Crystal record: YScCSe (P-3m1)

The starting structure is a calculated one from the Open Quantum Materials Database.

How was it computed?
The geometry is from PBEsol (420 eV cutoff) under symmetry constraints. Values from the machine-learned potential PET-MAD-S 1.6, r2SCAN and the hybrid HSE06 follow a separate relaxation.

Computing times, on virtual CPUs of a shared AMD EPYC server
Method | k-points | One run
PBEsol | 11×11×3 | 24 s on 1 CPU
r2SCAN | 11×11×3 | 44 s on 1 CPU
HSE06 | 9×9×3 | 74 s on 4 CPUs
PET-MAD-S 1.6 | n/a | under 1 s on 1 CPU
One run is the wall time to compute the 8-atom cell from scratch, at fixed geometry with those k-points, plus any analysis of its bands, orbitals and charges, which differs between methods.

The formation energy's elemental references include diamond-cubic C. The density of states is a broadened average over interpolated bands, and can be 20% or more from the value at the Fermi level itself.

What does the calculation predict?
Formation energy (eV/atom): PBEsol gives −1.202, PET-MAD-S 1.6 gives −1.392, r2SCAN gives −1.405, HSE06 gives −1.349
Volume per atom (Å³): PBEsol gives 17.73, PET-MAD-S 1.6 gives 18.32, r2SCAN gives 18.33, HSE06 gives 18.20
Bulk modulus (GPa): PBEsol gives 113, PET-MAD-S 1.6 gives 99
Density of states at E_F (states/eV per atom): PBEsol gives 0.09, r2SCAN gives 0.03
Shear modulus (GPa): PBEsol gives 77, PET-MAD-S 1.6 gives 76
Debye temperature from elasticity (K): PBEsol gives 483, PET-MAD-S 1.6 gives 483
Highest phonon at Γ (cm⁻¹): PBEsol gives 541, PET-MAD-S 1.6 gives 551

It has no band gap in PBEsol.

What is known of its stability?
At 0 K, PBEsol finds no imaginary vibration in a supercell of 256 atoms.

Where are the atoms?
The crystal is trigonal (P-3m1). Its primitive cell in extended XYZ format, in Å:
8
Lattice="3.5955 0 0 -1.7977 3.1138 0 0 0 12.671" pbc="T T T"
C 0 0 0
C 0 0 6.335
Sc 0 2.076 5.156
Sc 1.798 1.038 7.515
Se 0 2.076 9.316
Se 1.798 1.038 3.355
Y 0 2.076 1.345
Y 1.798 1.038 11.326